Sc6SbAs2Se3 (C2/m)

This crystal was built from Sc2AsSe (P4/mmm) by replacing 33.3% of the As by P in an ordered pattern, then replacing P by Sb.

Method
Our DFT code relaxed the cell in r2SCAN, with our DFT code's soft PAW datasets, plane waves to 500 eV, Gaussian smearing of 0.1 eV. A copy was also relaxed with the hybrid HSE06 (our DFT code) and PBEsol (our DFT code).

Computing times, on virtual CPUs of a shared AMD EPYC server
Method | k-points | One run
r2SCAN (our DFT code) | 6×6×4 | 1.9 min on 1 CPU
PBEsol (our DFT code) | 6×6×4 | 65 s on 1 CPU
r2SCAN+SOC (our DFT code) | 6×6×4 | 61 s on 4 CPUs
HISS+SOC (our DFT code) | 6×6×4 | 6.5 min on 16 CPUs
HSE06 (our DFT code) | 6×6×4 | 66 s on 8 CPUs
One run is the wall time to compute the 12-atom cell from scratch, at fixed geometry with those k-points, plus any analysis of its bands, orbitals and charges, which differs between methods.

HSE06 tends to make a metal's bands too wide and its moments too large, so a GGA is often nearer to measurement. The density of states is a broadened average over interpolated bands, and can be 20% or more from the value at the Fermi level itself.

Structure
{"space_group": "C2/m (No. 12)", "abc_angstrom": [12.374, 5.545, 7.829], "angles": [90, 108.34, 90], "sites": [["Sc", "4i", 0.3258, 0, 0.1742], ["Sc", "2c", 0, 0, 0.5], ["Sc", "4i", 0.326, 0, 0.6531], ["Sc", "2a", 0, 0, 0], ["Sb", "2b", 0, 0.5, 0], ["As", "4i", 0.1629, 0, 0.3327], ["Se", "2d", 0, 0.5, 0.5], ["Se", "4i", 0.1673, 0, 0.8327]]}

Properties
Property | r2SCAN | HSE06 | PBEsol
Formation energy (eV/atom) | −1.666 | −1.628 | −1.501
Volume per atom (Å³) | 21.24 | 21.04 | 20.49
Bulk modulus (GPa) | n/a | 88 | 88
Density of states within 0.4 eV of E_F (states/eV per atom) | 0.44 | 0.35 | 0.43
Shear modulus (GPa) | n/a | 56 | 53
Debye temperature from elasticity (K) | n/a | 397 | 384

It has no band gap in r2SCAN, and the states at the Fermi level are mainly Sc d. It has none in HISS+SOC or HSE06 either. LDA in the program GPAW has no result, as it didn't converge within the allowed steps.

Stability
At 0 K, r2SCAN finds no imaginary vibration at the zone centre.